Crystal record: Tl3VSe3S (R3m)

This crystal was derived from Tl3VSe4 (I-43m) by replacing 25% of the Se by S in an ordered pattern.

Method
We optimised the atoms and lattice with plane-wave PBEsol in Quantum ESPRESSO, keeping the symmetry. We then ran the hybrid r2SCAN0 (VASP) on the result. For comparison we relaxed it with the machine-learned potential MACE-MPA-0.

Computing times, on virtual CPUs of a shared Intel Xeon server
Method | k-points | One run
PBEsol (Quantum ESPRESSO) | 5×5×5 | 3.7 min on 2 CPUs
TPSS (VASP) | 5×5×5 | not given
r2SCAN0 (VASP) | 3×3×3 | not given
MACE-MPA-0 | n/a | under 1 s on 1 CPU
One run is the wall time to compute the 8-atom cell from scratch, at fixed geometry with those k-points, plus any analysis of its bands, orbitals and charges, which differs between methods.

The r2SCAN0 k-mesh misses a band edge, which was reached by a step of 0.46 eV along the PBEsol bands. Spin-orbit coupling is left out of the properties listed below, though the crystal holds Tl. The formation energy's elemental references include the S8 molecule.

Structure
The crystal is trigonal (R3m). Its primitive cell in fractional coordinates:
a, b, c = 6.623, 6.455, 6.623 Å; α, β, γ = 108.96°, 109.98°, 108.96°
V 0 0.0072 0
S 0 0.6769 0
Se 0 0.0051 0.6551
Se 0.6551 0.0051 0
Se 0.3449 0.35 0.3449
Tl 0.478 0.9705 0.478
Tl 0.522 0.4925 0
Tl 0 0.4925 0.522

Properties
Property | Method and value
Band gap (eV) | PBEsol gives 1.41, r2SCAN0 gives 3.00
Formation energy (eV/atom) | PBEsol gives −0.512, MACE-MPA-0 gives −0.574
Volume per atom (Å³) | PBEsol gives 27.42, MACE-MPA-0 gives 29.06
Bulk modulus (GPa) | MACE-MPA-0 gives 24
Harmonic-mean hole mass (m_e) | PBEsol gives 0.70

In PBEsol the gap is direct; the valence edge is mainly Se p; the conduction edge is mainly V d.

Stability
At 0 K, MACE-MPA-0 finds no imaginary vibration in a supercell of 64 atoms.